Crystal record: K8Na4P2BiSb (Imm2)

K8Na4P2BiSb was modelled from K4Na2PSb (P-6m2) by replacing 50% of the Sb by Bi in an ordered pattern.

PBEsol: plane-wave DFT (VASP), gave the structure
HSE06: hybrid DFT (VASP), at the PBEsol geometry
MACE-MPA-0: machine-learned potential, relaxed for itself

Computing times, on virtual CPUs of a shared Intel Xeon server
Method | k-points | One run
PBEsol (VASP) | 5×5×5 | 3.1 min on 8 CPUs
r2SCAN (VASP) | 5×5×5 | 2.5 min on 16 CPUs
MGGAC (VASP) | 5×5×5 | 3.7 min on 8 CPUs
HSE06 (VASP) | 3×3×3 | 10 min on 16 CPUs
MACE-MPA-0 | n/a | under 1 s on 1 CPU
One run is the wall time to compute the 16-atom cell from scratch, at fixed geometry with those k-points, plus any analysis of its bands, orbitals and charges, which differs between methods.

Spin-orbit coupling is left out of the properties listed below, though the crystal holds Bi and Sb. The formation energy's elemental references include orthorhombic P.

{"space_group": "Imm2 (No. 44)", "abc_angstrom": [5.427, 21.18, 9.394], "angles": [90, 90, 90], "sites": [["Na", "2b", 0, 0.5, 0.3303], ["Na", "2a", 0, 0, 0.3362], ["Na", "4d", 0, 0.25, 0.3335], ["P", "4d", 0, 0.2496, 0.6667], ["K", "4d", 0, 0.1726, 0.9992], ["K", "4d", 0, 0.3286, 0.001], ["K", "4d", 0, 0.0877, 0.6648], ["K", "4d", 0, 0.4118, 0.6684], ["Bi", "2a", 0, 0, 0.0003], ["Sb", "2b", 0.5, 0, 0.4996]]}

Band gap (eV): PBEsol gives 0.15, HSE06 gives 0.68
Formation energy (eV/atom): PBEsol gives −0.331, MACE-MPA-0 gives −0.327
Volume per atom (Å³): PBEsol gives 33.74, MACE-MPA-0 gives 34.87
Bulk modulus (GPa): MACE-MPA-0 gives 14

The PBEsol gap is so narrow that the bands may be crossed or inverted. MGGAC in the program VASP disagrees on the band gap, giving 1.02 eV. r2SCAN in the program VASP disagrees on the formation energy, giving −0.464 eV/atom.

At 0 K, MACE-MPA-0 finds no imaginary vibration in a supercell of 32 atoms.